Computed properties of Ta2Li (P21/m)

Ta2Li was derived from V2Cu (P21/m) by replacing V by Ta, then replacing Cu by Li.

r2SCAN: meta-GGA DFT, gave the structure
HSE06: hybrid DFT, relaxed for itself
PBEsol: plane-wave DFT, relaxed for itself
MACE-MPA-0: machine-learned potential, relaxed for itself

Computing times, on virtual CPUs of a shared AMD EPYC server
Method | k-points | One run
r2SCAN | 15×9×5 | 66 s on 1 CPU
PBEsol | 15×9×5 | 45 s on 1 CPU
r2SCAN (second run) | 15×9×5 | 46 s on 1 CPU
HSE06 | 12×7×4 | 42 s on 4 CPUs
MACE-MPA-0 | n/a | under 1 s on 1 CPU
One run is the wall time to compute the 6-atom cell from scratch, at fixed geometry with those k-points, plus any analysis of its bands, orbitals and charges, which differs between methods.

HSE06 tends to make a metal's bands too wide and its moments too large, so a GGA is often nearer to measurement. The density of states is a broadened average over interpolated bands, and can be 20% or more from the value at the Fermi level itself.

The crystal is monoclinic (P21/m). Its primitive cell in extended XYZ format, in Å:
6
Lattice="2.6806 0 0.1055 0 4.746 0 -0.1983 0 8.4563" pbc="T T T"
Ta 2.489 1.186 2.347
Ta -0.007 3.559 6.215
Ta 1.599 1.186 5.019
Ta 0.883 3.559 3.542
Li 0.828 1.186 7.83
Li 1.654 3.559 0.732

Formation energy (eV/atom): r2SCAN gives 0.347, HSE06 gives 0.349, PBEsol gives 0.333, MACE-MPA-0 gives 0.276
Volume per atom (Å³): r2SCAN gives 17.95, HSE06 gives 18.00, PBEsol gives 17.39, MACE-MPA-0 gives 17.60
Bulk modulus (GPa): HSE06 gives 83, PBEsol gives 80, MACE-MPA-0 gives 60
Density of states at E_F (states/eV per atom): r2SCAN gives 1.01, HSE06 gives 0.82, PBEsol gives 1.05
Shear modulus (GPa): HSE06 gives 22, PBEsol gives 28, MACE-MPA-0 gives 31
Debye temperature from elasticity (K): HSE06 gives 178, PBEsol gives 200, MACE-MPA-0 gives 208

It has no band gap in r2SCAN, and the states at the Fermi level are mainly Ta d. It has none in HSE06 either.

At 0 K, r2SCAN finds no imaginary vibration at the zone centre. In r2SCAN it is unstable against its elements.